Crystal record: YSc2PtGa3Ge2 (Amm2)

The starting structure is a calculated one from the Open Quantum Materials Database.

Our DFT code relaxed the cell in r2SCAN, with our DFT code's soft PAW datasets, plane waves to 500 eV, Gaussian smearing of 0.1 eV. That geometry also served for the hybrid HSE06 (our DFT code). A copy was also relaxed with PBEsol (our DFT code) and the machine-learned potential SevenNet-0.

Computing times, on virtual CPUs of a shared AMD EPYC server
Method | k-points | One run
r2SCAN (our DFT code) | 8×6×6 | 1.9 min on 1 CPU
r2SCAN (VASP) | 8×6×6 | not given
PBEsol (our DFT code) | 8×6×6 | 72 s on 1 CPU
r2SCAN+SOC (our DFT code) | 8×6×6 | 2.5 min on 2 CPUs
MS-B86bl (VASP) | 8×6×6 | not given
HSE06 (our DFT code) | 8×6×6 | 2.7 min on 8 CPUs
SevenNet-0 | n/a | under 1 s on 1 CPU
One run is the wall time to compute the 9-atom cell from scratch, at fixed geometry with those k-points, plus any analysis of its bands, orbitals and charges, which differs between methods.

HSE06 tends to make a metal's bands too wide and its moments too large, so a GGA is often nearer to measurement. The density of states is a broadened average over interpolated bands, and can be 20% or more from the value at the Fermi level itself.

The crystal is orthorhombic (Amm2). Its primitive cell in POSCAR format:
YSc2PtGa3Ge2
1.0
4.1079 0 0
0 -6.0037 -3.3334
0 6.0037 -3.3334
Sc Ga Ge Y Pt
2 3 2 1 1
Direct
0 0.1736 0.5897
0 0.5897 0.1736
0.5 0.3358 0.3358
0.5 0.5774 0.8165
0.5 0.8165 0.5774
0.5 0.9121 0.2588
0.5 0.2588 0.9121
0 0.0013 0.0013
0 0.5666 0.5666

At 0 K, PBEsol finds no imaginary vibration at the zone centre.

Property | r2SCAN | HSE06 | PBEsol | SevenNet-0
Formation energy (eV/atom) | −0.871 | n/a | −0.854 | −0.842
Volume per atom (Å³) | 18.27 | n/a | 17.85 | 18.64
Bulk modulus (GPa) | n/a | n/a | 100 | 83
Density of states at E_F (states/eV per atom) | 0.43 | 0.36 | 0.46 | n/a
Shear modulus (GPa) | n/a | n/a | 46 | 19
Debye temperature from elasticity (K) | n/a | n/a | 315 | 208
Highest phonon at Γ (cm⁻¹) | n/a | n/a | 247 | 178

It has no band gap in r2SCAN. It has none in HSE06 either.